Relaxed structures: Hf3Au2Al

One point defect at a time was put into Hf3Au2Al: Al vacancy; Au-on-Al antisite. The perfect cell has 24 atoms. Its lattice was held, and the atoms relaxed.

Hf3Au2Al (Fd-3m), relaxed in r2SCAN (our DFT code):
{"group": "Fd-3m", "origin": 2, "cell": {"a": 12.239}, "sites": [["Al", "16c", 0, 0, 0], ["Au", "32e", 0.0364, 0.0364, 0.2136], ["Hf", "48f", 0.0705, 0.375, 0.875]]}

Hf3Au2Al (Fd-3m), relaxed in PBEsol (our DFT code):
{"group": "Fd-3m", "origin": 2, "cell": {"a": 12.156}, "sites": [["Al", "16c", 0, 0, 0], ["Au", "32e", 0.0369, 0.0369, 0.2131], ["Hf", "48f", 0.0701, 0.375, 0.875]]}

Hf3Au2Al (Fd-3m), relaxed in SCAN+rVV10 (VASP):
{"group": "Fd-3m", "origin": 2, "cell": {"a": 12.092}, "sites": [["Al", "16c", 0, 0, 0], ["Au", "32e", 0.0359, 0.0359, 0.2141], ["Hf", "48f", 0.0703, 0.375, 0.875]]}

Hf3Au2Al (Fd-3m), relaxed in r2SCAN+SOC (our DFT code):
{"group": "Fd-3m", "origin": 2, "cell": {"a": 12.216}, "sites": [["Al", "16c", 0, 0, 0], ["Au", "32e", 0.0362, 0.0362, 0.2138], ["Hf", "48f", 0.0707, 0.375, 0.875]]}

A neutral Al vacancy in Hf3Au2Al (Fd-3m), 24-atom cell, relaxed in r2SCAN (our DFT code):
{"group": "R-3m", "cell": {"a": 8.655, "c": 21.199}, "sites": [["Al", "9d", 0, 0.5, 0.5], ["Au", "6c", 0, 0, 0.2135], ["Au", "18h", 0.1029, 0.5514, 0.7603], ["Hf", "18h", 0.0684, 0.5342, 0.3574], ["Hf", "18h", 0.0744, 0.5372, 0.1058]]}

A neutral Al vacancy in Hf3Au2Al (Fd-3m), 24-atom cell, relaxed in PBEsol (our DFT code):
{"group": "R-3m", "cell": {"a": 8.596, "c": 21.055}, "sites": [["Al", "9d", 0, 0.5, 0.5], ["Au", "6c", 0, 0, 0.2133], ["Au", "18h", 0.1053, 0.5526, 0.7599], ["Hf", "18h", 0.0688, 0.5344, 0.3572], ["Hf", "18h", 0.075, 0.5375, 0.1059]]}

A neutral Al vacancy in Hf3Au2Al (Fd-3m), 24-atom cell, relaxed in SCAN+rVV10 (VASP):
{"group": "R-3m", "cell": {"a": 8.55, "c": 20.944}, "sites": [["Al", "9d", 0, 0.5, 0.5], ["Au", "6c", 0, 0, 0.2162], ["Au", "18h", 0.1016, 0.5508, 0.7613], ["Hf", "18h", 0.0654, 0.5327, 0.3568], ["Hf", "18h", 0.0745, 0.5372, 0.1057]]}

A neutral Al vacancy in Hf3Au2Al (Fd-3m), 24-atom cell, relaxed in r2SCAN+SOC (our DFT code):
{"group": "R-3m", "cell": {"a": 8.638, "c": 21.159}, "sites": [["Al", "9d", 0, 0.5, 0.5], ["Au", "6c", 0, 0, 0.2145], ["Au", "18h", 0.1027, 0.5514, 0.7604], ["Hf", "18h", 0.0675, 0.5338, 0.3573], ["Hf", "18h", 0.0739, 0.5369, 0.1059]]}

A neutral Au-on-Al antisite in Hf3Au2Al (Fd-3m), 24-atom cell, relaxed in r2SCAN (our DFT code):
{"group": "R-3m", "cell": {"a": 8.655, "c": 21.199}, "sites": [["Al", "9d", 0, 0.5, 0.5], ["Au", "3a", 0, 0, 0], ["Au", "6c", 0, 0, 0.2149], ["Au", "18h", 0.0912, 0.5456, 0.7656], ["Hf", "18h", 0.0691, 0.5345, 0.3563], ["Hf", "18h", 0.0705, 0.5353, 0.1063]]}

A neutral Au-on-Al antisite in Hf3Au2Al (Fd-3m), 24-atom cell, relaxed in PBEsol (our DFT code):
{"group": "R-3m", "cell": {"a": 8.596, "c": 21.055}, "sites": [["Al", "9d", 0, 0.5, 0.5], ["Au", "3a", 0, 0, 0], ["Au", "6c", 0, 0, 0.2145], ["Au", "18h", 0.0929, 0.5465, 0.7656], ["Hf", "18h", 0.0693, 0.5346, 0.3562], ["Hf", "18h", 0.0713, 0.5357, 0.1062]]}

A neutral Au-on-Al antisite in Hf3Au2Al (Fd-3m), 24-atom cell, relaxed in SCAN+rVV10 (VASP):
{"group": "R-3m", "cell": {"a": 8.55, "c": 20.944}, "sites": [["Al", "9d", 0, 0.5, 0.5], ["Au", "3a", 0, 0, 0], ["Au", "6c", 0, 0, 0.2164], ["Au", "18h", 0.0898, 0.5449, 0.766], ["Hf", "18h", 0.0674, 0.5337, 0.356], ["Hf", "18h", 0.0707, 0.5353, 0.1062]]}

A neutral Au-on-Al antisite in Hf3Au2Al (Fd-3m), 24-atom cell, relaxed in r2SCAN+SOC (our DFT code):
{"group": "R-3m", "cell": {"a": 8.638, "c": 21.159}, "sites": [["Al", "9d", 0, 0.5, 0.5], ["Au", "3a", 0, 0, 0], ["Au", "6c", 0, 0, 0.2151], ["Au", "18h", 0.0907, 0.5453, 0.7656], ["Hf", "18h", 0.0685, 0.5342, 0.3565], ["Hf", "18h", 0.0705, 0.5352, 0.1063]]}
